Relaxed structures: CSi7

A uniaxial stress strained CSi7 along [100]. Positive strain is tensile. The atoms and the rest of the lattice relaxed, so that the only stress is the imposed one.

CSi7 (Pm), -1.5% uniaxial strain along [100], relaxed in r2SCAN (VASP):
{"group": "Pm", "cell": {"a": 5.944, "b": 3.629, "c": 6.347, "beta": 90.43}, "sites": [["C", "1a", 0.9402, 0, 0.667], ["Si", "1a", 0.0443, 0, 0.3768], ["Si", "1a", 0.4321, 0, 0.3467], ["Si", "1a", 0.6161, 0, 0.6654], ["Si", "1b", 0.0447, 0.5, 0.7994], ["Si", "1b", 0.4418, 0.5, 0.8154], ["Si", "1b", 0.546, 0.5, 0.1614], ["Si", "1b", 0.9347, 0.5, 0.1679]]}

CSi7 (Pm), -1.5% uniaxial strain along [100], relaxed in PBE (GPAW):
{"group": "Pm", "cell": {"a": 5.973, "b": 3.652, "c": 6.386, "beta": 90.46}, "sites": [["C", "1a", 0.941, 0, 0.6675], ["Si", "1a", 0.0439, 0, 0.3775], ["Si", "1a", 0.4321, 0, 0.3474], ["Si", "1a", 0.6169, 0, 0.6659], ["Si", "1b", 0.0439, 0.5, 0.7984], ["Si", "1b", 0.4416, 0.5, 0.8147], ["Si", "1b", 0.5455, 0.5, 0.1611], ["Si", "1b", 0.9351, 0.5, 0.1675]]}

CSi7 (Pm), -3% uniaxial strain along [100], relaxed in r2SCAN (VASP):
{"group": "Pm", "cell": {"a": 5.854, "b": 3.637, "c": 6.363, "beta": 90.46}, "sites": [["C", "1a", 0.9413, 0, 0.6679], ["Si", "1a", 0.043, 0, 0.378], ["Si", "1a", 0.4333, 0, 0.3456], ["Si", "1a", 0.6149, 0, 0.6651], ["Si", "1b", 0.0439, 0.5, 0.7996], ["Si", "1b", 0.4423, 0.5, 0.8151], ["Si", "1b", 0.5446, 0.5, 0.1606], ["Si", "1b", 0.9366, 0.5, 0.1683]]}

CSi7 (Pm), -3% uniaxial strain along [100], relaxed in PBE (GPAW):
{"group": "Pm", "cell": {"a": 5.882, "b": 3.66, "c": 6.405, "beta": 90.5}, "sites": [["C", "1a", 0.9422, 0, 0.6685], ["Si", "1a", 0.0425, 0, 0.3787], ["Si", "1a", 0.4333, 0, 0.3463], ["Si", "1a", 0.6157, 0, 0.6654], ["Si", "1b", 0.043, 0.5, 0.7986], ["Si", "1b", 0.4422, 0.5, 0.8144], ["Si", "1b", 0.5439, 0.5, 0.1602], ["Si", "1b", 0.9372, 0.5, 0.1679]]}

CSi7 (Pm), -4.5% uniaxial strain along [100], relaxed in r2SCAN (VASP):
{"group": "Pm", "cell": {"a": 5.763, "b": 3.644, "c": 6.381, "beta": 90.51}, "sites": [["C", "1a", 0.9426, 0, 0.6689], ["Si", "1a", 0.0416, 0, 0.3794], ["Si", "1a", 0.4345, 0, 0.3443], ["Si", "1a", 0.6137, 0, 0.6645], ["Si", "1b", 0.0428, 0.5, 0.7998], ["Si", "1b", 0.4431, 0.5, 0.8147], ["Si", "1b", 0.5429, 0.5, 0.1595], ["Si", "1b", 0.9387, 0.5, 0.1689]]}

CSi7 (Pm), -4.5% uniaxial strain along [100], relaxed in PBE (GPAW):
{"group": "Pm", "cell": {"a": 5.791, "b": 3.668, "c": 6.427, "beta": 90.55}, "sites": [["C", "1a", 0.9435, 0, 0.6696], ["Si", "1a", 0.041, 0, 0.3805], ["Si", "1a", 0.4346, 0, 0.3449], ["Si", "1a", 0.6144, 0, 0.6647], ["Si", "1b", 0.0418, 0.5, 0.7989], ["Si", "1b", 0.443, 0.5, 0.8139], ["Si", "1b", 0.5422, 0.5, 0.1589], ["Si", "1b", 0.9395, 0.5, 0.1686]]}

CSi7 (Pm), -4.5% uniaxial strain along [100], other dimensions held, relaxed in r2SCAN (VASP):
{"group": "Pm", "cell": {"a": 5.763, "b": 3.622, "c": 6.333, "beta": 90.38}, "sites": [["C", "1a", 0.9427, 0, 0.6698], ["Si", "1a", 0.042, 0, 0.3794], ["Si", "1a", 0.4342, 0, 0.3447], ["Si", "1a", 0.6145, 0, 0.6647], ["Si", "1b", 0.0425, 0.5, 0.7998], ["Si", "1b", 0.4419, 0.5, 0.814], ["Si", "1b", 0.5436, 0.5, 0.1591], ["Si", "1b", 0.9386, 0.5, 0.1685]]}

CSi7 (Pm), -4.5% uniaxial strain along [100], other dimensions held, relaxed in PBE (GPAW):
{"group": "Pm", "cell": {"a": 5.791, "b": 3.645, "c": 6.369, "beta": 90.41}, "sites": [["C", "1a", 0.9436, 0, 0.6708], ["Si", "1a", 0.0414, 0, 0.3803], ["Si", "1a", 0.4343, 0, 0.3453], ["Si", "1a", 0.6153, 0, 0.665], ["Si", "1b", 0.0415, 0.5, 0.7989], ["Si", "1b", 0.4415, 0.5, 0.813], ["Si", "1b", 0.543, 0.5, 0.1585], ["Si", "1b", 0.9394, 0.5, 0.1683]]}
